Relaxed structures: TaMoCo5Ni

In TaMoCo5Ni, every Ni atom was replaced by Cu, Ru, Rh or Pt. Each began in the structure of TaMoCo5Ni, and the atoms and the lattice relaxed within its symmetry.

TaMoCo5Ni (P4/mmm), spin-polarized, relaxed in r2SCAN+rVV10:
{"group": "P4/mmm", "cell": {"a": 3.595, "c": 7.092}, "sites": [["Co", "1c", 0.5, 0.5, 0], ["Co", "4i", 0, 0.5, 0.2451], ["Mo", "1a", 0, 0, 0], ["Ni", "1d", 0.5, 0.5, 0.5], ["Ta", "1b", 0, 0, 0.5]]}

TaMoCo5Cu (P4/mmm), spin-polarized, relaxed in PBEsol:
{"group": "P4/mmm", "cell": {"a": 3.64, "c": 6.953}, "sites": [["Co", "1c", 0.5, 0.5, 0], ["Co", "4i", 0, 0.5, 0.2447], ["Cu", "1d", 0.5, 0.5, 0.5], ["Mo", "1a", 0, 0, 0], ["Ta", "1b", 0, 0, 0.5]]}

TaMoCo5Cu (P4/mmm), spin-polarized, relaxed in r2SCAN+rVV10:
{"group": "P4/mmm", "cell": {"a": 3.657, "c": 6.922}, "sites": [["Co", "1c", 0.5, 0.5, 0], ["Co", "4i", 0, 0.5, 0.245], ["Cu", "1d", 0.5, 0.5, 0.5], ["Mo", "1a", 0, 0, 0], ["Ta", "1b", 0, 0, 0.5]]}

TaMoCo5Ru (P4/mmm), relaxed in PBEsol:
{"group": "P4/mmm", "cell": {"a": 3.616, "c": 7.24}, "sites": [["Co", "1c", 0.5, 0.5, 0], ["Co", "4i", 0, 0.5, 0.2359], ["Mo", "1a", 0, 0, 0], ["Ru", "1d", 0.5, 0.5, 0.5], ["Ta", "1b", 0, 0, 0.5]]}

TaMoCo5Ru (P4/mmm), relaxed in r2SCAN+rVV10:
{"group": "P4/mmm", "cell": {"a": 3.615, "c": 7.256}, "sites": [["Co", "1c", 0.5, 0.5, 0], ["Co", "4i", 0, 0.5, 0.2355], ["Mo", "1a", 0, 0, 0], ["Ru", "1d", 0.5, 0.5, 0.5], ["Ta", "1b", 0, 0, 0.5]]}

TaMoCo5Rh (P4/mmm), relaxed in PBEsol:
{"group": "P4/mmm", "cell": {"a": 3.634, "c": 7.164}, "sites": [["Co", "1c", 0.5, 0.5, 0], ["Co", "4i", 0, 0.5, 0.237], ["Mo", "1a", 0, 0, 0], ["Rh", "1d", 0.5, 0.5, 0.5], ["Ta", "1b", 0, 0, 0.5]]}

TaMoCo5Rh (P4/mmm), relaxed in r2SCAN+rVV10:
{"group": "P4/mmm", "cell": {"a": 3.634, "c": 7.176}, "sites": [["Co", "1c", 0.5, 0.5, 0], ["Co", "4i", 0, 0.5, 0.2367], ["Mo", "1a", 0, 0, 0], ["Rh", "1d", 0.5, 0.5, 0.5], ["Ta", "1b", 0, 0, 0.5]]}

TaMoCo5Pt (P4/mmm), spin-polarized, relaxed in PBEsol:
{"group": "P4/mmm", "cell": {"a": 3.69, "c": 7.078}, "sites": [["Co", "1c", 0.5, 0.5, 0], ["Co", "4i", 0, 0.5, 0.2371], ["Mo", "1a", 0, 0, 0], ["Pt", "1d", 0.5, 0.5, 0.5], ["Ta", "1b", 0, 0, 0.5]]}

TaMoCo5Pt (P4/mmm), spin-polarized, relaxed in r2SCAN+rVV10:
{"group": "P4/mmm", "cell": {"a": 3.694, "c": 7.112}, "sites": [["Co", "1c", 0.5, 0.5, 0], ["Co", "4i", 0, 0.5, 0.2377], ["Mo", "1a", 0, 0, 0], ["Pt", "1d", 0.5, 0.5, 0.5], ["Ta", "1b", 0, 0, 0.5]]}

TaMoCo5Pt (P4/mmm), held on the lattice of TaMoCo5Ni, spin-polarized, relaxed in r2SCAN:
{"group": "P4/mmm", "cell": {"a": 3.605, "c": 7.115}, "sites": [["Co", "1c", 0.5, 0.5, 0], ["Co", "4i", 0, 0.5, 0.2377], ["Mo", "1a", 0, 0, 0], ["Pt", "1d", 0.5, 0.5, 0.5], ["Ta", "1b", 0, 0, 0.5]]}

TaMoCo5Pt (P4/mmm), held on the lattice of TaMoCo5Ni, spin-polarized, relaxed in PBEsol:
{"group": "P4/mmm", "cell": {"a": 3.593, "c": 7.055}, "sites": [["Co", "1c", 0.5, 0.5, 0], ["Co", "4i", 0, 0.5, 0.2373], ["Mo", "1a", 0, 0, 0], ["Pt", "1d", 0.5, 0.5, 0.5], ["Ta", "1b", 0, 0, 0.5]]}

TaMoCo5Pt (P4/mmm), held on the lattice of TaMoCo5Ni, spin-polarized, relaxed in r2SCAN+rVV10:
{"group": "P4/mmm", "cell": {"a": 3.595, "c": 7.092}, "sites": [["Co", "1c", 0.5, 0.5, 0], ["Co", "4i", 0, 0.5, 0.2378], ["Mo", "1a", 0, 0, 0], ["Pt", "1d", 0.5, 0.5, 0.5], ["Ta", "1b", 0, 0, 0.5]]}
